Relaxed structures: AuZnGa

The outermost plane of Au on both faces of a (10-10) film of AuZnGa was replaced by Cu, Ag or Hg. The film has 18 atoms in its cell. They relaxed, at the in-plane lattice that an earlier step gave it.

A (10-10) film of AuZnGa, about 12 Å thick (on the ordered crystal's own axes), relaxed in PBEsol:
18
Lattice="7.2051 0 0 0 3.2855 0 0 0 23.9708" pbc="T T F"
Zn 2.09 0 6.592
Ga 4.557 1.643 6.72
Au 7.18 1.643 6.911
Au 3.664 0 8.816
Zn 6.304 0 8.843
Ga 1.611 1.643 8.901
Ga 4.675 1.643 10.591
Au 0.04 1.643 10.976
Zn 2.302 0 11.232
Zn 5.904 0 12.738
Au 3.643 1.643 12.995
Ga 1.072 1.643 13.38
Zn 2.702 0 15.127
Ga 5.214 1.643 15.07
Au 0.062 0 15.155
Au 3.577 1.643 17.06
Ga 0.954 1.643 17.251
Zn 5.692 0 17.379

A (10-10) film of AuZnGa, about 12 Å thick (on the ordered crystal's own axes), with Cu for the outermost Au, relaxed in PBEsol:
18
Lattice="7.2051 0 0 0 3.2855 0 0 0 23.7872" pbc="T T F"
Zn 1.883 0 6.632
Ga 4.763 1.643 6.792
Cu 0.005 1.643 6.961
Au 3.661 0 8.663
Zn 6.372 0 8.765
Ga 1.564 1.643 8.834
Ga 4.669 1.643 10.458
Au 0.019 1.643 10.949
Zn 2.282 0 11.107
Zn 5.885 0 12.68
Au 3.621 1.643 12.838
Ga 1.066 1.643 13.329
Zn 2.77 0 15.023
Ga 5.166 1.643 14.953
Au 0.058 0 15.125
Cu 3.608 1.643 16.826
Ga 1.16 1.643 16.995
Zn 5.486 0 17.155

A (10-10) film of AuZnGa, about 12 Å thick (on the ordered crystal's own axes), with Ag for the outermost Au, relaxed in PBEsol:
18
Lattice="7.2051 0 0 0 3.2855 0 0 0 23.7872" pbc="T T F"
Zn 2.192 0 6.514
Ga 4.48 1.643 6.649
Ag 7.174 1.643 6.675
Zn 6.303 0 8.663
Ga 1.59 1.643 8.719
Au 3.664 0 8.841
Ga 4.682 1.643 10.579
Au 0.048 1.643 10.812
Zn 2.292 0 11.168
Zn 5.894 0 12.619
Au 3.65 1.643 12.976
Ga 1.079 1.643 13.208
Au 0.061 0 14.946
Zn 2.7 0 15.124
Ga 5.192 1.643 15.068
Ga 0.878 1.643 17.138
Ag 3.571 1.643 17.112
Zn 5.794 0 17.273

A (10-10) film of AuZnGa, about 12 Å thick (on the ordered crystal's own axes), with Hg for the outermost Au, relaxed in PBEsol:
18
Lattice="7.2051 0 0 0 3.2855 0 0 0 23.7872" pbc="T T F"
Zn 2.207 0 6.42
Hg 7.109 1.643 6.495
Ga 4.428 1.643 6.552
Au 3.71 0 8.69
Ga 1.596 1.643 8.754
Zn 6.337 0 8.863
Ga 4.668 1.643 10.513
Au 0.057 1.643 10.878
Zn 2.312 0 11.14
Zn 5.915 0 12.647
Au 3.659 1.643 12.909
Ga 1.065 1.643 13.274
Zn 2.734 0 14.924
Ga 5.199 1.643 15.033
Au 0.107 0 15.097
Ga 0.825 1.643 17.235
Hg 3.507 1.643 17.292
Zn 5.809 0 17.367
